Relaxed structures: Al2O3

In Al2O3, a fraction x of the Al atoms was replaced by In. Every composition used one cell of 20 atoms with 8 of these sites, and the atoms and the lattice relaxed.

Al2O3 (P63/mmc), relaxed in HSE06:
{"group": "P6_3/mmc", "cell": {"a": 3.005, "c": 11.501}, "sites": [["Al", "2a", 0, 0, 0], ["Al", "2c", "1/3", "2/3", 0.25], ["O", "2b", 0, 0, 0.25], ["O", "4f", "1/3", "2/3", 0.0816]]}

Al3InO6 (C2/m), relaxed in HSE06:
{"group": "C2/m", "cell": {"a": 21.658, "b": 2.994, "c": 6.134, "beta": 100.61}, "sites": [["Al", "2a", 0, 0, 0], ["Al", "2d", 0, 0.5, 0.5], ["Al", "4i", 0.1279, 0, 0.7647], ["Al", "4i", 0.245, 0.5, 0.7952], ["In", "4i", 0.1184, 0.5, 0.279], ["O", "4i", 0.0151, 0.5, 0.2055], ["O", "4i", 0.0579, 0, 0.5562], ["O", "4i", 0.0908, 0, 0.0174], ["O", "4i", 0.1552, 0.5, 0.6364], ["O", "4i", 0.2048, 0, 0.9305], ["O", "4i", 0.2151, 0.5, 0.3046]]}

Al3InO6 (C2/m), relaxed in PBEsol:
{"group": "C2/m", "cell": {"a": 21.752, "b": 2.998, "c": 6.153, "beta": 100.52}, "sites": [["Al", "2a", 0, 0, 0], ["Al", "2d", 0, 0.5, 0.5], ["Al", "4i", 0.1278, 0, 0.7647], ["Al", "4i", 0.245, 0.5, 0.7939], ["In", "4i", 0.1185, 0.5, 0.2792], ["O", "4i", 0.015, 0.5, 0.2055], ["O", "4i", 0.0578, 0, 0.5562], ["O", "4i", 0.0903, 0, 0.0155], ["O", "4i", 0.1555, 0.5, 0.6362], ["O", "4i", 0.2048, 0, 0.9309], ["O", "4i", 0.2154, 0.5, 0.3069]]}

Al3InO6 (C2/m), relaxed in r2SCAN:
{"group": "C2/m", "cell": {"a": 21.676, "b": 2.993, "c": 6.145, "beta": 100.34}, "sites": [["Al", "2a", 0, 0, 0], ["Al", "2d", 0, 0.5, 0.5], ["Al", "4i", 0.128, 0, 0.7653], ["Al", "4i", 0.245, 0.5, 0.7952], ["In", "4i", 0.1183, 0.5, 0.2803], ["O", "4i", 0.0145, 0.5, 0.2056], ["O", "4i", 0.0583, 0, 0.5546], ["O", "4i", 0.0904, 0, 0.0159], ["O", "4i", 0.1556, 0.5, 0.6378], ["O", "4i", 0.2047, 0, 0.9316], ["O", "4i", 0.2153, 0.5, 0.3056]]}

Al3In5O12 (Imm2), unstable to distortion according to a learned potential, relaxed in PBEsol:
{"group": "Imm2", "cell": {"a": 3.25, "b": 24.23, "c": 5.939}, "sites": [["Al", "2a", 0, 0, 0.6657], ["Al", "4d", 0, 0.1224, 0.0004], ["In", "2b", 0, 0.5, 0.6636], ["In", "4d", 0, 0.2509, 0.3444], ["In", "4d", 0, 0.3738, 0.9932], ["O", "2a", 0, 0, 0.9571], ["O", "2b", 0, 0.5, 0.0245], ["O", "4d", 0, 0.0854, 0.6818], ["O", "4d", 0, 0.1616, 0.2809], ["O", "4d", 0, 0.2738, 0.0194], ["O", "4d", 0, 0.3376, 0.3803], ["O", "4d", 0, 0.415, 0.6442]]}

Al3In5O12 (Imm2), unstable to distortion according to a learned potential, relaxed in r2SCAN:
{"group": "Imm2", "cell": {"a": 3.239, "b": 24.258, "c": 5.943}, "sites": [["Al", "2a", 0, 0, 0.3346], ["Al", "4d", 0, 0.1228, 0.9984], ["In", "2b", 0, 0.5, 0.3379], ["In", "4d", 0, 0.2508, 0.656], ["In", "4d", 0, 0.3739, 0.007], ["O", "2a", 0, 0, 0.045], ["O", "2b", 0, 0.5, 0.9762], ["O", "4d", 0, 0.0857, 0.3188], ["O", "4d", 0, 0.1617, 0.7189], ["O", "4d", 0, 0.2734, 0.98], ["O", "4d", 0, 0.3372, 0.6183], ["O", "4d", 0, 0.4152, 0.3558]]}

AlIn3O6 (Imm2), unstable to distortion according to a learned potential, relaxed in PBEsol:
{"group": "Imm2", "cell": {"a": 3.182, "b": 24.176, "c": 6.578}, "sites": [["Al", "4d", 0, 0.1302, 0.9599], ["In", "2a", 0, 0, 0.365], ["In", "2b", 0, 0.5, 0.3686], ["In", "4d", 0, 0.2512, 0.6376], ["In", "4d", 0, 0.3729, 0.0269], ["O", "2a", 0, 0, 0.0608], ["O", "2b", 0, 0.5, 0.0554], ["O", "4d", 0, 0.0921, 0.3608], ["O", "4d", 0, 0.1659, 0.712], ["O", "4d", 0, 0.2752, 0.9484], ["O", "4d", 0, 0.3346, 0.5732], ["O", "4d", 0, 0.413, 0.3564]]}

AlIn3O6 (Imm2), unstable to distortion according to a learned potential, relaxed in r2SCAN:
{"group": "Imm2", "cell": {"a": 3.166, "b": 24.215, "c": 6.626}, "sites": [["Al", "4d", 0, 0.3691, 0.046], ["In", "2a", 0, 0, 0.63], ["In", "2b", 0, 0.5, 0.633], ["In", "4d", 0, 0.1271, 0.9716], ["In", "4d", 0, 0.2485, 0.3634], ["O", "2a", 0, 0, 0.9413], ["O", "2b", 0, 0.5, 0.9364], ["O", "4d", 0, 0.0872, 0.6448], ["O", "4d", 0, 0.1655, 0.4299], ["O", "4d", 0, 0.2253, 0.0537], ["O", "4d", 0, 0.3335, 0.2889], ["O", "4d", 0, 0.4086, 0.6314]]}

In2O3 (P63/mmc), relaxed in HSE06:
{"group": "P6_3/mmc", "cell": {"a": 3.506, "c": 12.541}, "sites": [["In", "2a", 0, 0, 0], ["In", "2c", "1/3", "2/3", 0.25], ["O", "2b", 0, 0, 0.25], ["O", "4f", "1/3", "2/3", 0.0778]]}

In2O3 (P63/mmc), relaxed in PBEsol:
{"group": "P6_3/mmc", "cell": {"a": 3.521, "c": 12.499}, "sites": [["In", "2a", 0, 0, 0], ["In", "2c", "1/3", "2/3", 0.25], ["O", "2b", 0, 0, 0.25], ["O", "4f", "1/3", "2/3", 0.0775]]}
